Trigonal Li6TiCr2F18 from first principles

The starting structure is that of Na2TiF6 (P-3m1), with the Ti on one of its sites replaced by Cr, and Na replaced by Li.

Method
VASP relaxed the atoms and the lattice in PBE+U, with PBE PAW potentials (Li_sv, F, Ti_pv, Cr_pv), a 520 eV cutoff, Gaussian smearing of 0.05 eV, U = 3.7 eV on Cr d and 3×3×5 k-points along the computed cell's own vectors. r2SCAN was run once at that geometry, with no U, from the same starting spins. Its potential for Cr has the 3p shell in the core. The spins are collinear and spin–orbit coupling is left out, so no moment has an orbital part. An atom's moment is the part within a sphere round it, so the atoms' moments needn't add up to the cell's. In a test, such moments on V to Ni lay typically 0.2 to 0.4 μB from measured ordered moments. In a test, a search of spin orders like the one below ended with antiparallel spins for three in four known antiferromagnets, and with parallel ones for seven in eight ferromagnets.

Computing times, on virtual CPUs of a shared server
Method | k-points | Work | Runs | Total CPU time
PBE+U (VASP) | 3×3×5 | 1 cell of 27 atoms, relaxed | 3 | 88 min
r2SCAN (VASP) | 3×3×5 | 1 cell of 27 atoms, fixed geometry | 1 | 77 min
A total includes any relaxation, mostly from another method's geometry, and further runs for band edges, spin states, other properties or references, whose cells and meshes can differ.

The PBE+U formation energy is against the pure elements, each relaxed by the same method but with no U on Cr. It includes the fitted corrections of Wang et al. (2021) that the Materials Project uses: −0.462 eV for each F and −1.999 eV for each Cr. In a test on known compounds, such values lay typically 0.05 eV per atom from measured enthalpies, and over 0.18 in one case of ten. It doesn't show whether the crystal is stable against other compounds.

Results
Property | Method and value
Net spin moment of the 27-atom cell | PBE+U gives 4.00 μB, r2SCAN gives 4.00 μB
Formation energy | PBE+U gives −3.123 eV/atom
Volume | PBE+U gives 10.93 Å³ per atom

In PBE+U the state given has parallel spins, and a gap at the computed k-points. Its spins started with sizes of 0.6 μB on Ti and 4 μB on Cr. The crystal was first relaxed from a start with parallel spins, and one other pattern of signs was then tried at that geometry. The first state is the one given. The other had antiparallel spins that cancel, and lay within 1 meV per atom of Cr of it, above or below. So small a difference leaves the true order open. The relaxation kept the symmetry of the atoms and their starting spins. Any distortions of under 0.02 Å were then averaged out.

Structure
The crystal is trigonal (P-3m1). Its 27-atom cell in POSCAR format:
Li6TiCr2F18
1.0
8.7111 0 0
-4.3555 7.544 0
0 0 4.4922
Li F Ti Cr
6 18 1 2
Direct
0.3447 0.3447 0
0 0.6553 0
0.6553 0 0
0.6553 0.6553 0
0 0.3447 0
0.3447 0 0
0.5651 0.4349 0.753
0.5651 0.1301 0.753
0.8698 0.4349 0.753
0.1301 0.5651 0.247
0.4349 0.8698 0.247
0.4349 0.5651 0.247
0.7673 0.2327 0.2708
0.7673 0.5346 0.2708
0.4654 0.2327 0.2708
0.1074 0.8926 0.2171
0.1074 0.2148 0.2171
0.7852 0.8926 0.2171
0.2148 0.1074 0.7829
0.8926 0.7852 0.7829
0.8926 0.1074 0.7829
0.2327 0.7673 0.7292
0.2327 0.4654 0.7292
0.5346 0.7673 0.7292
0 0 0
0.6667 0.3333 0.5093
0.3333 0.6667 0.4907

Spin moments in μB, in the same order of atoms:
PBE+U: 0.00 0.00 0.00 0.00 0.00 0.00 −0.01 −0.01 −0.01 −0.01 −0.01 −0.01 −0.01 −0.01 −0.01 0.00 0.00 0.00 0.00 0.00 0.00 −0.01 −0.01 −0.01 0.00 2.03 2.03
r2SCAN: 0.00 0.00 0.00 0.00 0.00 0.00 0.00 0.00 0.00 0.00 0.00 0.00 0.00 0.00 0.00 0.00 0.00 0.00 0.00 0.00 0.00 0.00 0.00 0.00 0.00 1.98 1.98